Cubic CuHf3N4 from first principles

This crystal was modelled from MgHf3N4 (Pm-3m) by replacing Mg by Cu.

Method
Structure relaxed by PBEsol in a DFT program. Relaxed separately: the machine-learned potential PET-MAD-S 1.6 and r2SCAN.

Computing times, on virtual CPUs of a shared AMD EPYC server
Method | k-points | One run
PBEsol | 8×8×8 | 16 s on 1 CPU
r2SCAN | 8×8×8 | 28 s on 1 CPU
HSE06 | 7×7×7 | 41 s on 4 CPUs
PET-MAD-S 1.6 | n/a | under 1 s on 1 CPU
One run is the wall time to compute the 8-atom cell from scratch, at fixed geometry with those k-points, plus any analysis of its bands, orbitals and charges, which differs between methods.

The resistivity is only the part that phonons cause in a perfect, ordered crystal, by the Boltzmann equation with harmonic phonons and no thermal expansion. In tests, half of 74 compounds measured 1.1 to 2 times r2SCAN's value, or 1.2 to 2.1 times PBEsol's, in part from their defects. A quarter measured more, carbides often several times as much, and a few about a third less than was computed. Spin-orbit coupling is left out, and can matter with Hf: in tests with Ta, W, Re, Ir and Pt, leaving it out put the resistivity 4 to 36% low. A review of the runs doubts the resistivity from phonons at 300 K (mean over directions) from PBEsol, as the result may have an error that comes from the set-up or the analysis.

Structure
data_CuHf3N4
_symmetry_space_group_name_H-M 'Pm-3m'
_symmetry_Int_Tables_number 221
_cell_length_a 4.452
_cell_length_b 4.452
_cell_length_c 4.452
_cell_angle_alpha 90
_cell_angle_beta 90
_cell_angle_gamma 90
loop_
_atom_site_label
_atom_site_fract_x
_atom_site_fract_y
_atom_site_fract_z
N1 0.5 0.5 0.5
N2 0 0 0.5
Cu1 0 0 0
Hf1 0 0.5 0.5

Stability
At 0 K, PBEsol finds no imaginary vibration in a supercell of 216 atoms.

Properties
Property | PBEsol | PET-MAD-S 1.6 | r2SCAN
Formation energy (eV/atom) | −1.373 | −1.468 | −1.423
Volume per atom (Å³) | 11.03 | 11.14 | 11.20
Resistivity from phonons at 300 K (mean over directions), in μΩ cm | 13.1 | n/a | 15.2
Bulk modulus (GPa) | 269 | 273 | n/a

It has no band gap in PBEsol, and the states at the Fermi level are mainly Hf d and N p. It has none in HSE06 either.